Relaxed structures: Ba3SnO

In Ba3SnO, a fraction x of the Ba atoms was replaced by Sr. Every composition used one cell of 5 atoms with 3 of these sites, and the atoms and the lattice relaxed.

Ba3SnO (Pm-3m), relaxed in MS0 (VASP):
{"group": "Pm-3m", "cell": {"a": 5.466}, "sites": [["Ba", "3c", 0, 0.5, 0.5], ["O", "1b", 0.5, 0.5, 0.5], ["Sn", "1a", 0, 0, 0]]}

Ba2SrSnO (P4/mmm), relaxed in LDA (our DFT code):
{"group": "P4/mmm", "cell": {"a": 5.299, "c": 5.109}, "sites": [["Ba", "2e", 0, 0.5, 0.5], ["O", "1d", 0.5, 0.5, 0.5], ["Sn", "1a", 0, 0, 0], ["Sr", "1c", 0.5, 0.5, 0]]}

Ba2SrSnO (P4/mmm), relaxed in MS0 (VASP):
{"group": "P4/mmm", "cell": {"a": 5.43, "c": 5.266}, "sites": [["Ba", "2e", 0, 0.5, 0.5], ["O", "1d", 0.5, 0.5, 0.5], ["Sn", "1a", 0, 0, 0], ["Sr", "1c", 0.5, 0.5, 0]]}

Ba2SrSnO (P4/mmm), relaxed in LAK (VASP):
{"group": "P4/mmm", "cell": {"a": 5.505, "c": 5.315}, "sites": [["Ba", "2e", 0, 0.5, 0.5], ["O", "1d", 0.5, 0.5, 0.5], ["Sn", "1a", 0, 0, 0], ["Sr", "1c", 0.5, 0.5, 0]]}

Ba2SrSnO (P4/mmm), relaxed in HISS (our DFT code):
{"group": "P4/mmm", "cell": {"a": 5.411, "c": 5.243}, "sites": [["Ba", "2e", 0, 0.5, 0.5], ["O", "1d", 0.5, 0.5, 0.5], ["Sn", "1a", 0, 0, 0], ["Sr", "1c", 0.5, 0.5, 0]]}

BaSr2SnO (P4/mmm), relaxed in LDA (our DFT code):
{"group": "P4/mmm", "cell": {"a": 5.091, "c": 5.227}, "sites": [["Ba", "1c", 0.5, 0.5, 0], ["O", "1d", 0.5, 0.5, 0.5], ["Sn", "1a", 0, 0, 0], ["Sr", "2e", 0, 0.5, 0.5]]}

BaSr2SnO (P4/mmm), relaxed in MS0 (VASP):
{"group": "P4/mmm", "cell": {"a": 5.234, "c": 5.359}, "sites": [["Ba", "1c", 0.5, 0.5, 0], ["O", "1d", 0.5, 0.5, 0.5], ["Sn", "1a", 0, 0, 0], ["Sr", "2e", 0, 0.5, 0.5]]}

Sr3SnO (Pm-3m), relaxed in MS0 (VASP):
{"group": "Pm-3m", "cell": {"a": 5.165}, "sites": [["O", "1b", 0.5, 0.5, 0.5], ["Sn", "1a", 0, 0, 0], ["Sr", "3c", 0, 0.5, 0.5]]}

Sr3SnO (Pm-3m), relaxed in LAK (VASP):
{"group": "Pm-3m", "cell": {"a": 5.2}, "sites": [["O", "1b", 0.5, 0.5, 0.5], ["Sn", "1a", 0, 0, 0], ["Sr", "3c", 0, 0.5, 0.5]]}
